Computed properties of Sn4GeSi4C3 (Cm)

Sn4GeSi4C3 was modelled from Ge5Si4C3 (Cm; itself made from Si by substitution) by replacing 80% of the Ge by Sn in an ordered pattern.

PBE: plane-wave DFT (VASP), gave the structure
MACE-MPA-0: machine-learned potential, relaxed for itself

Computing times, on virtual CPUs of a shared server
Method | k-points | One run
PBE (VASP) | 8×8×4 | 3.2 min on 6 CPUs
MACE-MPA-0 | n/a | under 1 s on 1 CPU
One run is the wall time to compute the 12-atom cell from scratch, at fixed geometry with those k-points, plus any analysis of its bands, orbitals and charges, which differs between methods.

The density of states is a broadened average over interpolated bands, and can be 20% or more from the value at the Fermi level itself. The formation energy's elemental references include diamond-cubic C.

data_Sn4GeSi4C3
_symmetry_space_group_name_H-M 'Cm'
_symmetry_Int_Tables_number 8
_cell_length_a 14.239
_cell_length_b 3.734
_cell_length_c 9.211
_cell_angle_alpha 90
_cell_angle_beta 107.46
_cell_angle_gamma 90
loop_
_atom_site_label
_atom_site_fract_x
_atom_site_fract_y
_atom_site_fract_z
C1 0.1902 0 0.4561
C2 0.535 0 0.1287
C3 0.7517 0 0.9418
Si1 0.4629 0 0.9169
Si2 0.4252 0 0.2061
Si3 0.2645 0 0.0398
Si4 0.8549 0 0.845
Ge1 0.0907 0 0.5695
Sn1 0.6008 0 0.7747
Sn2 0.7778 0 0.5398
Sn3 0.9159 0 0.3831
Sn4 0.1305 0 0.1985

Formation energy (eV/atom): PBE gives 0.454, MACE-MPA-0 gives 0.376
Volume per atom (Å³): PBE gives 19.47, MACE-MPA-0 gives 19.08
Bulk modulus (GPa): MACE-MPA-0 gives 75
Density of states within 0.4 eV of E_F (states/eV per atom): PBE gives 0.15

It has no band gap in PBE.

At 0 K, MACE-MPA-0 finds no imaginary vibration in a supercell of 24 atoms. In PBE it is unstable against its elements.